Relaxed structures: Ba3GeS4

In Ba3GeS4, every S atom was replaced by O, Se or Te. Each began in the structure of Ba3GeS4, and the atoms and the lattice relaxed within its symmetry.

Ba3GeSe4 (Pm-3m), held on the lattice of Ba3GeS4, relaxed in PBEsol (VASP):
{"group": "Pm-3m", "cell": {"a": 6.191}, "sites": [["Ba", "3d", 0, 0, 0.5], ["Ge", "1b", 0.5, 0.5, 0.5], ["Se", "1a", 0, 0, 0], ["Se", "3c", 0, 0.5, 0.5]]}
